Relaxed structures: Hf4Zr3Ti

In Hf4Zr3Ti, one Zr atom in 12 (site 1 of 2) was replaced by Na, Sc or Nb. All runs used one cell of 32 atoms, in which the atoms and the lattice relaxed.

Na substituting for Zr (site 1 of 2) in Hf4Zr3Ti (Pmn21), 1 in 12, relaxed in r2SCAN:
32
Lattice="0 -6.3758 -5.525 0 6.3724 -5.521 10.0881 0 0" pbc="T T T"
Hf 2.499 0.787 -10.106
Hf 7.589 0.787 -10.106
Ti 5.044 -2.354 -8.254
Hf 0 0.78 -8.284
Hf 5.044 0.778 -8.283
Zr 0 -2.401 -8.209
Zr 2.543 -3.986 -7.313
Zr 7.545 -3.986 -7.313
Hf 2.558 -0.79 -7.335
Hf 7.53 -0.79 -7.335
Zr 2.539 2.38 -7.316
Zr 7.549 2.38 -7.316
Ti 0 -4.072 -5.509
Hf 5.044 -0.816 -5.483
Hf 0 -0.738 -5.532
Zr 5.044 2.404 -5.482
Hf 0 5.562 -5.512
Hf 5.044 5.582 -5.504
Zr 5.044 -3.958 -5.449
Ti 0 2.363 -5.437
Zr 2.501 -2.396 -4.581
Zr 7.587 -2.396 -4.581
Hf 2.508 0.8 -4.583
Hf 7.58 0.8 -4.583
Zr 2.527 3.977 -4.549
Zr 7.561 3.977 -4.549
Hf 0 0.804 -2.762
Hf 5.044 0.787 -2.762
Na 0 -2.419 -2.726
Ti 5.044 -2.346 -2.747
Hf 2.571 -0.78 -1.823
Hf 7.517 -0.78 -1.823

Na substituting for Zr (site 1 of 2) in Hf4Zr3Ti (Pmn21), 1 in 12, relaxed in PBEsol:
32
Lattice="0 -6.2842 -5.4424 0 6.2773 -5.4344 10.0065 0 0" pbc="T T T"
Hf 2.479 0.774 -9.954
Hf 7.527 0.774 -9.954
Hf 0 0.764 -8.152
Zr 0 -2.37 -8.089
Ti 5.003 -2.326 -8.135
Hf 5.003 0.779 -8.148
Zr 2.52 -3.93 -7.202
Zr 7.486 -3.93 -7.202
Hf 2.539 -0.785 -7.225
Hf 7.468 -0.785 -7.225
Zr 2.518 2.345 -7.205
Zr 7.488 2.345 -7.205
Ti 0 -4.009 -5.432
Zr 5.003 -3.892 -5.369
Hf 5.003 -0.81 -5.392
Hf 0 -0.735 -5.446
Zr 5.003 2.374 -5.407
Hf 0 5.48 -5.418
Hf 5.003 5.496 -5.413
Ti 0 2.327 -5.348
Zr 2.487 -2.365 -4.511
Zr 7.52 -2.365 -4.511
Hf 2.486 0.79 -4.514
Hf 7.521 0.79 -4.514
Zr 2.508 3.914 -4.482
Zr 7.499 3.914 -4.482
Na 0 -2.385 -2.687
Ti 5.003 -2.32 -2.701
Hf 0 0.799 -2.711
Hf 5.003 0.78 -2.714
Hf 2.554 -0.775 -1.797
Hf 7.453 -0.775 -1.797

Na substituting for Zr (site 1 of 2) in Hf4Zr3Ti (Pmn21), 1 in 12, relaxed in HSE06:
32
Lattice="0 -6.4014 -5.5485 0 6.3982 -5.5448 10.0902 0 0" pbc="T T T"
Hf 2.502 0.8 -10.155
Hf 7.588 0.8 -10.155
Ti 5.045 -2.372 -8.291
Hf 0 0.8 -8.317
Hf 5.045 0.786 -8.315
Zr 0 -2.412 -8.25
Hf 2.555 -0.799 -7.37
Hf 7.536 -0.799 -7.37
Zr 2.542 -3.997 -7.344
Zr 7.548 -3.997 -7.344
Zr 2.537 2.398 -7.341
Zr 7.553 2.398 -7.341
Ti 0 -4.073 -5.531
Zr 5.045 -3.973 -5.48
Hf 0 -0.75 -5.548
Hf 5.045 -0.826 -5.504
Ti 0 2.389 -5.466
Zr 5.045 2.418 -5.503
Hf 0 5.575 -5.533
Hf 5.045 5.594 -5.524
Zr 2.502 -2.414 -4.599
Zr 7.588 -2.414 -4.599
Hf 2.511 0.806 -4.604
Hf 7.579 0.806 -4.604
Zr 2.529 3.986 -4.565
Zr 7.562 3.986 -4.565
Ti 5.045 -2.365 -2.765
Hf 0 0.814 -2.771
Hf 5.045 0.793 -2.769
Na 0 -2.426 -2.739
Hf 2.566 -0.792 -1.834
Hf 7.524 -0.792 -1.834

Sc substituting for Zr (site 1 of 2) in Hf4Zr3Ti (Pmn21), 1 in 12, relaxed in r2SCAN:
32
Lattice="0 -6.3738 -5.5293 0 6.3724 -5.5277 10.0719 0 0" pbc="T T T"
Hf 2.487 0.792 -10.118
Hf 7.585 0.792 -10.118
Ti 5.036 -2.352 -8.263
Hf 0 0.798 -8.271
Hf 5.036 0.782 -8.299
Zr 0 -2.401 -8.226
Hf 2.553 -0.795 -7.351
Hf 7.519 -0.795 -7.351
Zr 2.537 -3.98 -7.322
Zr 7.535 -3.98 -7.322
Zr 2.528 2.394 -7.325
Zr 7.544 2.394 -7.325
Ti 0 -4.031 -5.494
Zr 5.036 -3.967 -5.459
Hf 0 -0.771 -5.536
Hf 5.036 -0.806 -5.494
Ti 0 2.361 -5.495
Zr 5.036 2.399 -5.476
Hf 0 5.584 -5.537
Hf 5.036 5.575 -5.507
Zr 2.492 -2.396 -4.567
Zr 7.58 -2.396 -4.567
Hf 2.489 0.796 -4.59
Hf 7.583 0.796 -4.59
Zr 2.507 3.975 -4.561
Zr 7.565 3.975 -4.561
Hf 5.036 0.777 -2.77
Sc 0 -2.4 -2.711
Ti 5.036 -2.349 -2.734
Hf 0 0.796 -2.742
Hf 2.547 -0.795 -1.826
Hf 7.525 -0.795 -1.826

Sc substituting for Zr (site 1 of 2) in Hf4Zr3Ti (Pmn21), 1 in 12, relaxed in PBEsol:
32
Lattice="0 -6.2864 -5.4439 0 6.2831 -5.4401 9.9824 0 0" pbc="T T T"
Hf 2.466 0.781 -9.962
Hf 7.516 0.781 -9.962
Hf 4.991 0.778 -8.16
Zr 0 -2.374 -8.1
Ti 4.991 -2.325 -8.137
Hf 0 0.79 -8.137
Zr 2.514 -3.925 -7.208
Zr 7.468 -3.925 -7.208
Hf 2.531 -0.788 -7.238
Hf 7.452 -0.788 -7.238
Zr 2.504 2.362 -7.213
Zr 7.478 2.362 -7.213
Ti 0 -3.972 -5.413
Zr 4.991 -3.905 -5.375
Hf 0 -0.766 -5.444
Hf 4.991 -0.802 -5.401
Ti 0 2.329 -5.412
Zr 4.991 2.372 -5.393
Hf 0 5.504 -5.442
Hf 4.991 5.491 -5.413
Zr 2.47 -2.367 -4.496
Zr 7.512 -2.367 -4.496
Hf 2.467 0.788 -4.521
Hf 7.515 0.788 -4.521
Zr 2.484 3.916 -4.49
Zr 7.499 3.916 -4.49
Sc 0 -2.37 -2.67
Ti 4.991 -2.323 -2.694
Hf 0 0.792 -2.694
Hf 4.991 0.771 -2.719
Hf 2.524 -0.788 -1.801
Hf 7.459 -0.788 -1.801

Sc substituting for Zr (site 1 of 2) in Hf4Zr3Ti (Pmn21), 1 in 12, relaxed in HSE06:
32
Lattice="0 -6.3938 -5.5499 0 6.3935 -5.5495 10.0931 0 0" pbc="T T T"
Hf 2.492 0.804 -10.16
Hf 7.601 0.804 -10.16
Zr 0 -2.412 -8.265
Ti 5.047 -2.369 -8.295
Hf 0 0.809 -8.296
Hf 5.047 0.79 -8.329
Hf 2.556 -0.805 -7.382
Hf 7.537 -0.805 -7.382
Zr 2.539 -3.987 -7.348
Zr 7.554 -3.987 -7.348
Zr 2.532 2.407 -7.35
Zr 7.561 2.407 -7.35
Hf 0 -0.782 -5.551
Hf 0 5.595 -5.554
Ti 0 -4.03 -5.514
Zr 5.047 -3.977 -5.487
Hf 5.047 -0.812 -5.513
Ti 0 2.381 -5.518
Zr 5.047 2.41 -5.502
Hf 5.047 5.588 -5.526
Zr 2.502 -2.409 -4.582
Zr 7.591 -2.409 -4.582
Hf 2.494 0.806 -4.61
Hf 7.599 0.806 -4.61
Zr 2.516 3.983 -4.576
Zr 7.577 3.983 -4.576
Hf 5.047 0.786 -2.778
Sc 0 -2.409 -2.726
Ti 5.047 -2.364 -2.746
Hf 0 0.803 -2.747
Hf 2.55 -0.805 -1.835
Hf 7.543 -0.805 -1.835

Nb substituting for Zr (site 1 of 2) in Hf4Zr3Ti (Pmn21), 1 in 12, relaxed in r2SCAN:
32
Lattice="0 -6.3604 -5.5036 0 6.3649 -5.5088 10.0487 0 0" pbc="T T T"
Hf 2.486 0.786 -10.094
Hf 7.562 0.786 -10.094
Hf 5.024 0.769 -8.261
Zr 0 -2.399 -8.19
Ti 5.024 -2.342 -8.239
Hf 0 0.847 -8.248
Zr 2.517 -3.965 -7.287
Zr 7.532 -3.965 -7.287
Hf 2.532 -0.789 -7.323
Hf 7.517 -0.789 -7.323
Zr 2.515 2.422 -7.315
Zr 7.534 2.422 -7.315
Ti 0 -4.04 -5.459
Hf 0 -0.757 -5.498
Hf 5.024 -0.815 -5.47
Ti 0 2.355 -5.498
Zr 5.024 2.406 -5.451
Hf 0 5.57 -5.528
Hf 5.024 5.56 -5.493
Zr 5.024 -3.943 -5.43
Hf 2.488 0.813 -4.587
Hf 7.561 0.813 -4.587
Zr 2.439 -2.391 -4.505
Zr 7.609 -2.391 -4.505
Zr 2.487 3.971 -4.544
Zr 7.562 3.971 -4.544
Ti 5.024 -2.338 -2.751
Hf 5.024 0.793 -2.752
Hf 0 0.759 -2.746
Nb 0 -2.427 -2.583
Hf 2.528 -0.811 -1.841
Hf 7.52 -0.811 -1.841

Nb substituting for Zr (site 1 of 2) in Hf4Zr3Ti (Pmn21), 1 in 12, relaxed in PBEsol:
32
Lattice="0 -6.2748 -5.4198 0 6.2772 -5.4226 9.9661 0 0" pbc="T T T"
Hf 2.464 0.775 -9.942
Hf 7.502 0.775 -9.942
Zr 0 -2.374 -8.064
Ti 4.983 -2.312 -8.111
Hf 0 0.835 -8.111
Hf 4.983 0.764 -8.129
Zr 2.497 -3.909 -7.175
Zr 7.469 -3.909 -7.175
Hf 2.51 -0.781 -7.213
Hf 7.456 -0.781 -7.213
Zr 2.494 2.39 -7.204
Zr 7.472 2.39 -7.204
Ti 0 -3.976 -5.371
Hf 0 -0.764 -5.396
Hf 4.983 -0.806 -5.383
Ti 0 2.326 -5.417
Zr 4.983 2.377 -5.366
Hf 0 5.48 -5.438
Hf 4.983 5.48 -5.402
Zr 4.983 -3.886 -5.349
Hf 2.466 0.801 -4.519
Hf 7.5 0.801 -4.519
Zr 2.469 3.913 -4.474
Zr 7.497 3.913 -4.474
Zr 2.431 -2.364 -4.441
Zr 7.536 -2.364 -4.441
Ti 4.983 -2.307 -2.712
Hf 0 0.76 -2.691
Hf 4.983 0.79 -2.705
Nb 0 -2.399 -2.557
Hf 2.508 -0.8 -1.818
Hf 7.458 -0.8 -1.818

Nb substituting for Zr (site 1 of 2) in Hf4Zr3Ti (Pmn21), 1 in 12, relaxed in HSE06:
32
Lattice="0 -6.3792 -5.5249 0 6.3889 -5.5361 10.0561 0 0" pbc="T T T"
Hf 2.49 0.805 -10.141
Hf 7.566 0.805 -10.141
Ti 5.028 -2.359 -8.278
Hf 5.028 0.782 -8.292
Hf 0 0.855 -8.283
Zr 0 -2.407 -8.235
Hf 2.534 -0.798 -7.359
Hf 7.522 -0.798 -7.359
Zr 2.514 -3.968 -7.315
Zr 7.543 -3.968 -7.315
Zr 2.512 2.439 -7.343
Zr 7.544 2.439 -7.343
Ti 0 -4.047 -5.488
Zr 5.028 -3.951 -5.462
Hf 0 -0.755 -5.525
Hf 5.028 -0.821 -5.489
Ti 0 2.373 -5.528
Zr 5.028 2.421 -5.484
Hf 0 5.592 -5.548
Hf 5.028 5.577 -5.514
Hf 2.491 0.83 -4.612
Hf 7.565 0.83 -4.612
Zr 2.49 3.984 -4.564
Zr 7.566 3.984 -4.564
Zr 2.438 -2.399 -4.516
Zr 7.618 -2.399 -4.516
Ti 5.028 -2.354 -2.76
Hf 0 0.764 -2.761
Hf 5.028 0.804 -2.759
Nb 0 -2.458 -2.584
Hf 2.529 -0.82 -1.851
Hf 7.527 -0.82 -1.851
